Relaxed structures: ZnS

A uniaxial stress strained ZnS along [0001]. Positive strain is tensile. The atoms and the rest of the lattice relaxed, so that the only stress is the imposed one.

ZnS (P63mc), -2.4% uniaxial strain along [0001], relaxed in PBE:
{"group": "P6_3mc", "cell": {"a": 3.871, "c": 30.692}, "sites": [["S", "2a", 0, 0, 0.0756], ["S", "2a", 0, 0, 0.3754], ["S", "2b", "1/3", "2/3", 0.1755], ["S", "2b", "1/3", "2/3", 0.4757], ["S", "2b", "1/3", "2/3", 0.7755], ["Zn", "2a", 0, 0, 0.2993], ["Zn", "2a", 0, 0, 0.4996], ["Zn", "2b", "1/3", "2/3", 0.0995], ["Zn", "2b", "1/3", "2/3", 0.3995], ["Zn", "2b", "1/3", "2/3", 0.6994]]}

ZnS (P63mc), -1.2% uniaxial strain along [0001], relaxed in PBE:
{"group": "P6_3mc", "cell": {"a": 3.859, "c": 31.069}, "sites": [["S", "2a", 0, 0, 0.0753], ["S", "2a", 0, 0, 0.3751], ["S", "2b", "1/3", "2/3", 0.1753], ["S", "2b", "1/3", "2/3", 0.4754], ["S", "2b", "1/3", "2/3", 0.7752], ["Zn", "2a", 0, 0, 0.2996], ["Zn", "2a", 0, 0, 0.4999], ["Zn", "2b", "1/3", "2/3", 0.0998], ["Zn", "2b", "1/3", "2/3", 0.3998], ["Zn", "2b", "1/3", "2/3", 0.6997]]}

ZnS (P63mc), +1.2% uniaxial strain along [0001], relaxed in PBE:
{"group": "P6_3mc", "cell": {"a": 3.838, "c": 31.824}, "sites": [["S", "2a", 0, 0, 0.0748], ["S", "2a", 0, 0, 0.3747], ["S", "2b", "1/3", "2/3", 0.1748], ["S", "2b", "1/3", "2/3", 0.4749], ["S", "2b", "1/3", "2/3", 0.7747], ["Zn", "2a", 0, 0, 0.0003], ["Zn", "2a", 0, 0, 0.3002], ["Zn", "2b", "1/3", "2/3", 0.1003], ["Zn", "2b", "1/3", "2/3", 0.4002], ["Zn", "2b", "1/3", "2/3", 0.7002]]}

ZnS (P63mc), +2.4% uniaxial strain along [0001], relaxed in PBE:
{"group": "P6_3mc", "cell": {"a": 3.828, "c": 32.201}, "sites": [["S", "2a", 0, 0, 0.0746], ["S", "2a", 0, 0, 0.3745], ["S", "2b", "1/3", "2/3", 0.1746], ["S", "2b", "1/3", "2/3", 0.4746], ["S", "2b", "1/3", "2/3", 0.7745], ["Zn", "2a", 0, 0, 0.0005], ["Zn", "2a", 0, 0, 0.3004], ["Zn", "2b", "1/3", "2/3", 0.1005], ["Zn", "2b", "1/3", "2/3", 0.4004], ["Zn", "2b", "1/3", "2/3", 0.7004]]}

ZnS (P63mc), +2.4% uniaxial strain along [0001], other dimensions held, relaxed in PBE:
{"group": "P6_3mc", "cell": {"a": 3.848, "c": 32.201}, "sites": [["S", "2a", 0, 0, 0.0747], ["S", "2a", 0, 0, 0.3746], ["S", "2b", "1/3", "2/3", 0.1746], ["S", "2b", "1/3", "2/3", 0.4747], ["S", "2b", "1/3", "2/3", 0.7746], ["Zn", "2a", 0, 0, 0.0004], ["Zn", "2a", 0, 0, 0.3003], ["Zn", "2b", "1/3", "2/3", 0.1004], ["Zn", "2b", "1/3", "2/3", 0.4003], ["Zn", "2b", "1/3", "2/3", 0.7003]]}
